Relaxed structures: CaTaO3

One point defect at a time was put into CaTaO3: O vacancy; Ca vacancy. The perfect cell has 40 atoms. Its lattice was held, and the atoms relaxed.

A neutral O vacancy in CaTaO3 (Pm-3m), 40-atom cell, relaxed in PBEsol (VASP):
{"group": "P4/mmm", "cell": {"a": 7.973, "c": 7.973}, "sites": [["Ca", "4j", 0.263, 0.263, 0], ["Ca", "4k", 0.2068, 0.2068, 0.5], ["O", "1b", 0, 0, 0.5], ["O", "1c", 0.5, 0.5, 0], ["O", "1d", 0.5, 0.5, 0.5], ["O", "2e", 0, 0.5, 0.5], ["O", "2f", 0, 0.5, 0], ["O", "8s", 0, 0.2497, 0.2488], ["O", "8t", 0.25, 0.5, 0.2431], ["Ta", "2g", 0, 0, 0.1768], ["Ta", "2h", 0.5, 0.5, 0.2548], ["Ta", "4i", 0, 0.5, 0.2494]]}

A neutral Ca vacancy in CaTaO3 (Pm-3m), 40-atom cell, relaxed in PBEsol (VASP):
{"group": "Pm-3m", "cell": {"a": 7.973}, "sites": [["Ca", "1b", 0.5, 0.5, 0.5], ["Ca", "3c", 0, 0.5, 0.5], ["Ca", "3d", 0, 0, 0.5], ["O", "12i", 0, 0.259, 0.259], ["O", "12j", 0.2523, 0.2523, 0.5], ["Ta", "8g", 0.2493, 0.2493, 0.2493]]}
